Trigonal Hf2VCr2N5 from first principles

This crystal was derived from Ti2VCr2N5 (R3m; itself made from TiN by substitution) by replacing Ti by Hf.

The geometry is from PBEsol (VASP, 520 eV cutoff) under symmetry constraints. Values from the machine-learned potential SevenNet-l3i5 follow a separate relaxation.

Computing times, on virtual CPUs of a shared Intel Xeon server
Method | k-points | One run
PBEsol (VASP) | 12×12×12 | not given
r2SCAN (VASP) | 12×12×12 | not given
SevenNet-l3i5 | n/a | under 1 s on 1 CPU
PBEsol+DMFT (w2dynamics) | 12×12×12 | 11 min on 16 CPUs
One run is the wall time to compute the 10-atom cell from scratch, at fixed geometry with those k-points, plus any analysis of its bands, orbitals and charges, which differs between methods. DMFT's k-points and times are for primitive cells, which can have fewer atoms, and one run covers its bands and all the iterations of its loop.

The spins were started parallel, and another order may lie lower.

The crystal is trigonal (R3m). Its primitive cell in POSCAR format:
Hf2VCr2N5
1.0
1.551 2.6865 0
-1.551 2.6865 0
0 -1.791 11.5645
N Hf V Cr
5 2 1 2
Direct
0.3016 0.3016 0.9048
0.8968 0.8968 0.6905
0.5018 0.5018 0.5053
0.1032 0.1032 0.3097
0.6972 0.6972 0.0917
0.5996 0.5996 0.7987
0.3994 0.3994 0.1983
0.8057 0.8057 0.4171
0.0003 0.0003 0.0009
0.1944 0.1944 0.5831

Property | Method and value
Formation energy (eV/atom) | SevenNet-l3i5 gives −1.062
Volume per atom (Å³) | SevenNet-l3i5 gives 9.88
Bulk modulus (GPa) | SevenNet-l3i5 gives 226

Dynamical mean-field theory (PBEsol+DMFT in w2dynamics; U = 5.7 eV and J = 0.7 eV on Cr d; U = 5.8 eV and J = 0.64 eV on V d; a static U of 6 eV on N p) describes the paramagnet at 600 K. Such results depend on U and J, and some true Mott insulators stay metals. The paramagnet is a bad metal, in which d electrons of Cr scatter too strongly to form quasiparticles, so it has no mass enhancement. It has unscreened d moments of up to 1.8 μB.

At 0 K, SevenNet-l3i5 finds it unstable, with imaginary vibration in a supercell of 40 atoms (down to 78i cm⁻¹).